Relaxed structures: MgZnS2

One point defect at a time was put into strained MgZnS2: S vacancy; Zn vacancy; He interstitial. The perfect cell has 32 atoms. Its lattice was held, and the atoms relaxed.

MgZnS2 (P-4m2), under +1.5% of biaxial strain in the (001) plane, relaxed in PBEsol (GPAW):
{"group": "P-4m2", "cell": {"a": 3.94, "c": 5.423}, "sites": [["Mg", "1a", 0, 0, 0], ["S", "2g", 0, 0.5, 0.7355], ["Zn", "1c", 0.5, 0.5, 0.5]]}

MgZnS2 (P-4m2), under +1.5% of biaxial strain in the (001) plane, relaxed in GAM (VASP):
{"group": "P-4m2", "cell": {"a": 3.94, "c": 5.611}, "sites": [["Mg", "1a", 0, 0, 0], ["S", "2g", 0, 0.5, 0.7422], ["Zn", "1c", 0.5, 0.5, 0.5]]}

MgZnS2 (P-4m2), under +1.5% of biaxial strain in the (001) plane, relaxed in LDA (SIESTA):
{"group": "P-4m2", "cell": {"a": 3.94, "c": 5.395}, "sites": [["Mg", "1a", 0, 0, 0], ["S", "2g", 0, 0.5, 0.7362], ["Zn", "1c", 0.5, 0.5, 0.5]]}

A neutral S vacancy in MgZnS2 (P-4m2), under +1.5% of biaxial strain in the (001) plane, 32-atom cell, relaxed in PBEsol (GPAW):
31
Lattice="-7.8801 0 5.4233 0 -7.8801 5.4233 0 7.8801 5.4233" pbc="T T T"
S -0.073 1.951 1.547
Zn -1.97 1.634 3.127
Mg -3.703 0.112 5.205
Mg -0.236 0.112 5.205
Mg -3.95 -3.954 5.504
S -3.911 -1.862 6.77
S -0.029 -1.862 6.77
S -3.931 1.973 6.819
S -0.008 1.973 6.819
S -7.866 -1.943 6.868
S -3.953 5.937 6.868
S -3.867 -5.929 6.97
Zn -1.97 5.58 7.939
Zn -1.97 -1.97 8.104
Zn -5.85 -1.933 8.134
Zn -1.97 1.93 8.108
Zn -5.908 1.96 8.105
S -5.934 -3.925 9.399
S -1.97 -3.927 9.402
S -5.949 0.017 9.432
S -1.97 -0.005 9.424
S -5.885 3.955 9.399
S -1.97 3.883 9.462
Mg -3.942 -3.923 10.812
Mg -7.878 3.957 10.812
Mg -7.867 -7.82 10.865
Mg -7.87 -3.954 10.927
Mg -3.953 0.06 10.865
Zn -5.911 1.96 13.528
Zn -5.97 -1.933 13.557
S -5.87 0.017 14.856

A neutral Zn vacancy in MgZnS2 (P-4m2), under +1.5% of biaxial strain in the (001) plane, 32-atom cell, spin-polarized, relaxed in PBEsol (GPAW):
{"group": "I-42m", "cell": {"a": 11.144, "c": 10.847}, "sites": [["Mg", "16j", 0.0007, 0.2488, 0.7439], ["S", "8i", 0.1226, 0.1226, 0.8791], ["S", "8i", 0.131, 0.131, 0.3861], ["S", "16j", 0.1223, 0.3721, 0.1179], ["Zn", "2a", 0, 0, 0], ["Zn", "4c", 0, 0.5, 0], ["Zn", "8i", 0.2463, 0.2463, 0.999]]}

A neutral Zn vacancy in MgZnS2 (P-4m2), under +1.5% of biaxial strain in the (001) plane, 32-atom cell, spin-polarized, relaxed in GAM (VASP):
{"group": "I-42m", "cell": {"a": 11.144, "c": 11.222}, "sites": [["Mg", "16j", 0.0015, 0.25, 0.7476], ["S", "8i", 0.1234, 0.1234, 0.8776], ["S", "8i", 0.1332, 0.1332, 0.3759], ["S", "16j", 0.1234, 0.3737, 0.121], ["Zn", "2a", 0, 0, 0], ["Zn", "4c", 0, 0.5, 0], ["Zn", "8i", 0.2482, 0.2482, 0.0007]]}

A neutral Zn vacancy in MgZnS2 (P-4m2), under +1.5% of biaxial strain in the (001) plane, 32-atom cell, spin-polarized, relaxed in LDA (SIESTA) (doubtful):
{"group": "I-42m", "cell": {"a": 11.144, "c": 10.789}, "sites": [["Mg", "16j", 0.0004, 0.247, 0.2597], ["S", "8i", 0.1226, 0.1226, 0.8773], ["S", "8i", 0.1255, 0.1255, 0.3948], ["S", "16j", 0.1215, 0.371, 0.119], ["Zn", "2a", 0, 0, 0], ["Zn", "4c", 0, 0.5, 0], ["Zn", "8i", 0.2466, 0.2466, 0.9978]]}

A neutral He interstitial in MgZnS2 (P-4m2), under +1.5% of biaxial strain in the (001) plane, 32-atom cell, relaxed in PBEsol (GPAW):
{"group": "Fmm2", "cell": {"a": 15.76, "b": 15.76, "c": 10.847}, "sites": [["He", "4a", 0, 0, 0.2411], ["Mg", "8c", 0, 0.1251, 0.6256], ["Mg", "8c", 0, 0.1261, 0.1229], ["Mg", "16e", 0.2495, 0.1256, 0.1259], ["S", "4a", 0, 0, 0.4947], ["S", "4a", 0, 0, 0.9893], ["S", "8b", 0.25, 0.25, 0.4929], ["S", "8c", 0, 0.2493, 0.4919], ["S", "8d", 0.2478, 0, 0.9948], ["S", "16e", 0.1251, 0.1249, 0.2582], ["S", "16e", 0.1253, 0.1254, 0.7569], ["Zn", "8d", 0.1246, 0, 0.873], ["Zn", "8d", 0.128, 0, 0.3798], ["Zn", "16e", 0.1253, 0.2498, 0.3748]]}

A neutral He interstitial in MgZnS2 (P-4m2), under +1.5% of biaxial strain in the (001) plane, 32-atom cell, relaxed in GAM (VASP):
{"group": "Fmm2", "cell": {"a": 15.76, "b": 15.76, "c": 11.222}, "sites": [["He", "4a", 0, 0, 0.2426], ["Mg", "8c", 0, 0.1248, 0.6251], ["Mg", "8c", 0, 0.1265, 0.1237], ["Mg", "16e", 0.2499, 0.1256, 0.1257], ["S", "4a", 0, 0, 0.4969], ["S", "4a", 0, 0, 0.9941], ["S", "8b", 0.25, 0.25, 0.4962], ["S", "8c", 0, 0.2494, 0.4954], ["S", "8d", 0.2482, 0, 0.9978], ["S", "16e", 0.125, 0.1251, 0.7537], ["S", "16e", 0.1257, 0.1255, 0.2546], ["Zn", "8d", 0.1242, 0, 0.8738], ["Zn", "8d", 0.1284, 0, 0.3788], ["Zn", "16e", 0.1254, 0.25, 0.8748]]}
